Crystal record: Hf4Zr4SiCN6 (P2/m)

Hf4Zr4SiCN6 was built from Hf2Zr2CN3 (R-3m; itself made from Hf4CN3 by substitution) by replacing 50% of the C by Si in an ordered pattern.

How was it computed?
The geometry is from PBE (VASP, 520 eV cutoff) under symmetry constraints. Values from the machine-learned potential MACE-MPA-0 follow a separate relaxation.

Computing times, on virtual CPUs of a shared server
Method | k-points | One run
PBE (VASP) | 10×6×3 | 3 min on 6 CPUs
r2SCAN (VASP) | 10×6×3 | 2.4 min on 12 CPUs
MACE-MPA-0 | n/a | under 1 s on 1 CPU
One run is the wall time to compute the 16-atom cell from scratch, at fixed geometry with those k-points, plus any analysis of its bands, orbitals and charges, which differs between methods.

The formation energy's elemental references include diamond-cubic C. The density of states is a broadened average over interpolated bands, and can be 20% or more from the value at the Fermi level itself. The k-mesh alone changes the proportions of a cell here by 2.2%, so axial ratios and single lattice constants are uncertain by about that much.

Where are the atoms?
Monoclinic, P2/m (No. 10), with a = 5.763 Å, b = 3.288 Å, c = 11.074 Å, β = 100.2°
Si 1a (0, 0, 0)
C 1e (1/2, 1/2, 0)
N 2m (0.247, 0, 0.7303), 2n (0.259, 1/2, 0.2697), 1f (0, 1/2, 1/2), 1g (1/2, 0, 1/2)
Zr 2n (0.134, 1/2, 0.8509), 2m (0.401, 0, 0.1314)
Hf 2m (0.127, 0, 0.3803), 2n (0.374, 1/2, 0.6194)

What does the calculation predict?
Property | PBE | MACE-MPA-0
Formation energy (eV/atom) | −1.388 | −1.417
Volume per atom (Å³) | 12.91 | 12.83
Bulk modulus (GPa) | n/a | 225
Density of states within 0.4 eV of E_F (states/eV per atom) | 0.32 | n/a

It has no band gap in PBE, and the states at the Fermi level are mainly Zr d and Hf d.

What is known of its stability?
At 0 K, MACE-MPA-0 finds no imaginary vibration in a supercell of 32 atoms.